Relaxed structures: CoIrCl6

In a sheet of CoIrCl6, one Ir atom in 4 was replaced by Mo or In. All runs used one cell of 32 atoms, in which the atoms and the in-plane lattice relaxed.

A sheet of CoIrCl6, relaxed in PBE (VASP):
32
Lattice="11.9259 0 0 -5.963 10.3282 0 0 0 15.5747" pbc="T T F"
Cl 1.01 1.863 6.507
Cl 6.973 1.863 6.507
Cl -1.873 3.358 6.507
Cl 4.09 3.358 6.507
Cl 0.863 5.107 6.507
Cl 6.826 5.107 6.507
Cl -1.971 7.027 6.507
Cl 3.991 7.027 6.507
Cl -4.855 8.522 6.507
Cl 1.108 8.522 6.507
Cl -2.118 10.271 6.507
Cl 3.845 10.271 6.507
Ir 2.981 1.721 7.787
Ir 8.944 1.721 7.787
Co 0 3.443 7.787
Co 5.963 3.443 7.787
Ir 0 6.885 7.787
Ir 5.963 6.885 7.787
Co -2.981 8.607 7.787
Co 2.981 8.607 7.787
Cl -1.01 1.863 9.068
Cl 4.953 1.863 9.068
Cl 1.873 3.358 9.068
Cl 7.836 3.358 9.068
Cl -0.863 5.107 9.068
Cl 5.1 5.107 9.068
Cl -3.991 7.027 9.068
Cl 1.972 7.027 9.068
Cl -1.108 8.522 9.068
Cl 4.855 8.522 9.068
Cl -3.845 10.271 9.068
Cl 2.118 10.271 9.068

Mo substituting for Ir in a sheet of CoIrCl6, 1 in 4, spin-polarized, relaxed in PBE (VASP):
32
Lattice="11.9726 0 0 -5.9863 10.3686 0 0 0 15.5747" pbc="T T F"
Cl 0.977 1.904 6.456
Cl 7.009 1.869 6.508
Cl -1.896 3.377 6.513
Cl 4.154 3.386 6.456
Cl 0.863 5.136 6.508
Cl 6.866 5.138 6.513
Cl -1.977 7.038 6.513
Cl 4.01 7.058 6.51
Cl -4.879 8.548 6.508
Cl 1.114 8.551 6.51
Cl -2.138 10.263 6.456
Cl 3.855 10.312 6.51
Mo 2.993 1.728 7.787
Ir 8.979 1.728 7.787
Co -0.02 3.468 7.787
Co 6.006 3.468 7.787
Ir 0 6.913 7.787
Ir 5.986 6.913 7.787
Co -2.993 8.618 7.787
Co 2.993 8.641 7.787
Cl -1.023 1.869 9.066
Cl 5.009 1.904 9.119
Cl 1.833 3.386 9.119
Cl 7.882 3.377 9.062
Cl -0.88 5.138 9.062
Cl 5.123 5.136 9.066
Cl -4.01 7.038 9.062
Cl 1.976 7.058 9.064
Cl -1.107 8.548 9.066
Cl 4.872 8.551 9.064
Cl -3.848 10.263 9.119
Cl 2.131 10.312 9.064

In substituting for Ir in a sheet of CoIrCl6, 1 in 4, relaxed in PBE (VASP):
32
Lattice="12.0566 0 0 -6.0283 10.4413 0 0 0 15.5747" pbc="T T F"
Cl 0.892 1.998 6.406
Cl 4.299 3.449 6.406
Cl -2.177 10.215 6.406
Cl 7.069 1.901 6.527
Cl -1.939 3.415 6.514
Cl 0.847 5.172 6.527
Cl 6.941 5.193 6.514
Cl -1.988 7.054 6.514
Cl 4.046 7.118 6.515
Cl -4.902 8.589 6.527
Cl 1.127 8.599 6.515
Cl 3.869 10.386 6.515
In 3.014 1.74 7.787
Ir 9.042 1.741 7.787
Co -0.058 3.514 7.787
Co 6.087 3.514 7.787
Ir -0.001 6.96 7.787
Ir 6.029 6.96 7.787
Co -3.014 8.634 7.787
Co 3.014 8.701 7.787
Cl -1.041 1.901 9.048
Cl 5.181 5.172 9.048
Cl -1.126 8.589 9.048
Cl 7.968 3.415 9.061
Cl -0.913 5.193 9.061
Cl -4.041 7.054 9.061
Cl 1.983 7.118 9.06
Cl 4.901 8.599 9.06
Cl 2.159 10.386 9.06
Cl 5.136 1.998 9.169
Cl 1.73 3.449 9.169
Cl -3.852 10.215 9.169
